Relaxed structures: Pb3Se2Te

The Se and Te atoms of Pb3Se2Te were arranged in different patterns on the sites that they share. All patterns used one cell of 12 atoms with 6 of these sites, and the atoms and the lattice relaxed.

Pb3Se2Te (C2/c), relaxed in PBE (GPAW):
{"group": "C2/c", "cell": {"a": 7.74, "b": 13.446, "c": 7.745, "beta": 109.51}, "sites": [["Pb", "4d", 0.25, 0.25, 0.5], ["Pb", "8f", 0.2349, 0.4112, 0.0003], ["Se", "4e", 0, 0.2443, 0.75], ["Se", "4e", 0, 0.415, 0.25], ["Te", "4e", 0, 0.0783, 0.25]]}
